Relaxed structures: AlTaO4

The amount of Cl in AlTaO4 was varied, by putting it in place of one O atom (next to 1 Al and 2 Ta) in cells of 48 and 24 atoms. In each cell the atoms and the lattice relaxed.

Cl substituting for O (next to 1 Al and 2 Ta) in AlTaO4 (Pbcn), 3.12% Cl, relaxed in r2SCAN (VASP):
48
Lattice="-4.4652 -0.0051 -4.7588 4.5707 0.0057 -4.8572 -0.0138 -11.3145 0.0008" pbc="T T T"
Ta 0.094 -9.404 -8.456
Al 0.088 -6.403 -8.392
O -1.09 -10.658 -7.583
O -0.912 -7.79 -7.59
O -0.989 -5.028 -7.544
O -1.245 -2.13 -7.547
O 1.328 -9.201 -6.857
O 1.04 -3.512 -6.875
O 1.295 -0.67 -6.869
O 1.126 -6.281 -6.834
Al 2.296 -10.577 -6.053
Ta 2.305 -7.591 -6.053
Al -2.119 -10.563 -5.99
Ta -2.151 -7.599 -5.969
Al 0.089 -4.908 -5.993
Ta 0.095 -1.901 -5.988
O 3.332 -9.207 -5.255
Cl 3.267 -3.545 -5.327
O -1.161 -9.192 -5.185
O 3.542 -6.36 -5.219
O -0.976 -6.302 -5.192
O -0.996 -3.547 -5.215
O -1.141 -0.635 -5.165
O 3.359 -0.617 -5.205
O 1.261 -10.652 -4.476
O 1.072 -7.789 -4.451
O -3.249 -10.664 -4.435
O -3.432 -7.778 -4.388
O -3.452 -5.036 -4.394
O 1.055 -4.976 -4.389
O -3.242 -2.093 -4.432
O 1.213 -2.108 -4.349
Al 2.323 -0.711 -3.655
Ta 0.062 -9.417 -3.578
Al 0.039 -6.42 -3.64
Ta -2.224 -3.749 -3.614
Al -2.211 -0.72 -3.605
Ta 2.123 -3.775 -3.28
O -0.971 -7.792 -2.794
O -1.024 -5.042 -2.8
O -1.192 -2.105 -2.808
O -1.169 -10.686 -2.746
O 1.108 -6.319 -2.09
O 1.292 -0.527 -2.099
O 1.3 -9.19 -2.035
O 0.913 -3.544 -1.839
Ta 0.073 -1.689 -1.279
Al 0.056 -5.128 -1.231

Cl substituting for O (next to 1 Al and 2 Ta) in AlTaO4 (Pbcn), 3.12% Cl, relaxed in PBE (VASP):
48
Lattice="-4.4995 -0.0044 -4.8039 4.6047 0.0066 -4.9022 -0.014 -11.4151 0.0027" pbc="T T T"
Ta 0.094 -9.48 -8.534
Al 0.087 -6.461 -8.468
O -1.096 -10.746 -7.657
O -0.92 -7.86 -7.656
O -1.004 -5.062 -7.614
O -1.256 -2.152 -7.619
O 1.338 -9.277 -6.922
O 1.135 -6.34 -6.894
O 1.048 -3.537 -6.939
O 1.3 -0.68 -6.929
Al 2.312 -10.667 -6.109
Ta 2.321 -7.662 -6.107
Al -2.135 -10.657 -6.045
Ta -2.168 -7.673 -6.023
Al 0.089 -4.948 -6.046
Ta 0.096 -1.921 -6.043
Cl 3.293 -3.577 -5.378
O 3.356 -9.283 -5.298
O 3.564 -6.419 -5.267
O -1.002 -3.575 -5.255
O 3.389 -0.626 -5.258
O -1.173 -9.271 -5.23
O -0.988 -6.363 -5.242
O -1.147 -0.646 -5.219
O -3.277 -10.752 -4.47
O 1.267 -10.74 -4.512
O 1.079 -7.86 -4.495
O -3.267 -2.115 -4.478
O -3.46 -7.85 -4.432
O -3.476 -5.073 -4.43
O 1.065 -5.013 -4.425
O 1.224 -2.128 -4.398
Al 0.038 -6.479 -3.673
Al 2.34 -0.716 -3.69
Ta 0.061 -9.493 -3.61
Ta -2.238 -3.778 -3.648
Al -2.228 -0.724 -3.64
Ta 2.139 -3.8 -3.314
O -1.177 -10.772 -2.776
O -0.979 -7.864 -2.816
O -1.036 -5.079 -2.828
O -1.201 -2.126 -2.829
O 1.309 -9.27 -2.057
O 1.116 -6.385 -2.105
O 1.298 -0.539 -2.114
O 0.924 -3.576 -1.859
Ta 0.073 -1.713 -1.288
Al 0.06 -5.178 -1.241

Cl substituting for O (next to 1 Al and 2 Ta) in AlTaO4 (Pbcn), 6.25% Cl, relaxed in r2SCAN (VASP):
24
Lattice="-4.5783 -0.0223 0.1163 0.1251 0.0012 -4.8563 -0.0572 -11.3158 0.0027" pbc="T T T"
O -3.245 -10.652 -4.45
O -3.396 -7.782 -4.413
O -3.501 -5.021 -4.34
O -3.295 -2.107 -4.348
Al 0.058 -6.421 -3.657
Al -2.175 -0.71 -3.636
Ta -4.525 -9.449 -3.504
Ta -2.412 -3.774 -3.264
O -0.888 -7.835 -2.86
O -1.13 -10.693 -2.753
O -1.041 -5.071 -2.798
O -1.259 -2.101 -2.763
O -3.21 -9.203 -1.989
O -3.441 -6.321 -1.998
O -3.226 -0.572 -2.03
O -3.703 -3.543 -1.827
Al -2.243 -10.578 -1.16
Ta -4.469 -1.708 -1.178
Ta -2.311 -7.635 -1.079
Al -4.496 -5.124 -1.128
Cl -1.331 -3.552 -0.453
O -1.235 -9.22 -0.381
O -1.024 -6.372 -0.404
O -1.208 -0.621 -0.319

Cl substituting for O (next to 1 Al and 2 Ta) in AlTaO4 (Pbcn), 6.25% Cl, relaxed in PBE (VASP):
24
Lattice="-4.6129 -0.0241 0.12 0.1286 0.0035 -4.9055 -0.0614 -11.4192 0.008" pbc="T T T"
O -3.273 -10.744 -4.483
O -3.418 -7.849 -4.458
O -3.525 -5.059 -4.373
O -3.313 -2.13 -4.4
Al 0.052 -6.477 -3.689
Al -2.189 -0.715 -3.673
Ta -4.568 -9.532 -3.527
Ta -2.433 -3.799 -3.299
O -0.889 -7.911 -2.891
O -1.139 -10.782 -2.781
O -1.058 -5.105 -2.822
O -1.263 -2.123 -2.79
O -3.234 -9.282 -2.007
O -3.472 -6.39 -2.009
O -3.254 -0.584 -2.046
O -3.718 -3.584 -1.844
Al -2.268 -10.674 -1.163
Ta -4.503 -1.733 -1.184
Ta -2.339 -7.711 -1.073
Al -4.53 -5.175 -1.133
Cl -1.331 -3.58 -0.451
O -1.247 -9.301 -0.378
O -1.038 -6.433 -0.406
O -1.212 -0.629 -0.329
